Orthorhombic BaSrBi2O5 from first principles

BaSrBi2O5 was derived from Sr2Bi2O5 (Pnma) by replacing 50% of the Sr by Ba in an ordered pattern.

VASP relaxed the cell in r2SCAN, with PBE PAW potentials (O, Sr_sv, Ba_sv_GW, Bi_d), a 520 eV cutoff, Gaussian smearing of 0.02 eV. That geometry also served for the hybrid HSE06 (VASP). A copy was also relaxed with PBEsol (VASP).

Computing times, on virtual CPUs of a shared Intel Xeon server
Method | k-points | One run
r2SCAN (VASP) | 2×3×3 | not given
r2SCAN (GPAW) | 2×3×3 | 69 min on 16 CPUs
PBEsol (VASP) | 2×3×3 | not given
mTASK (VASP) | 2×3×3 | not given
HSE06 (VASP) | 1×2×2 | not given
One run is the wall time to compute the 36-atom cell from scratch, at fixed geometry with those k-points, plus any analysis of its bands, orbitals and charges, which differs between methods.

Spin-orbit coupling is left out of the properties listed below, though the crystal holds Bi.

The crystal is orthorhombic, Pnma (No. 62), with a = 14.853 Å, b = 6.299 Å, c = 7.927 Å. Its sites are O 4c (0.2383, 3/4, 0.128), 8d (0.0880, 0.510, 0.355), 8d (0.4081, 0.016, 0.392); Sr 4c (0.0525, 1/4, 0.120); Ba 4c (0.0683, 1/4, 0.628); Bi 4c (0.3124, 1/4, 0.378), 4c (0.1812, 3/4, 0.374). Ba has 7 O at 2.71 to 2.87 Å; Sr has 6 O at 2.53 to 2.61 Å; Bi has 3 O at 2.05 to 2.12 Å.

Property | Method and value
Band gap (eV) | r2SCAN gives 2.70, HSE06 gives 3.32, PBEsol gives 2.29
Formation energy (eV/atom) | r2SCAN gives −2.139, PBEsol gives −2.020
Volume per atom (Å³) | r2SCAN gives 20.60, PBEsol gives 20.06
Harmonic-mean electron mass (m_e) | r2SCAN gives 0.589, PBEsol gives 0.593
Harmonic-mean hole mass (m_e) | r2SCAN gives 1.70, PBEsol gives 1.72

In r2SCAN the gap is direct; the valence edge is mainly O p; the conduction edge is mainly Bi p and O p.

Its r2SCAN energy of mixing from Sr2Bi2O5 and Ba2Bi2O5 in the Pnma structure is +3 meV/atom.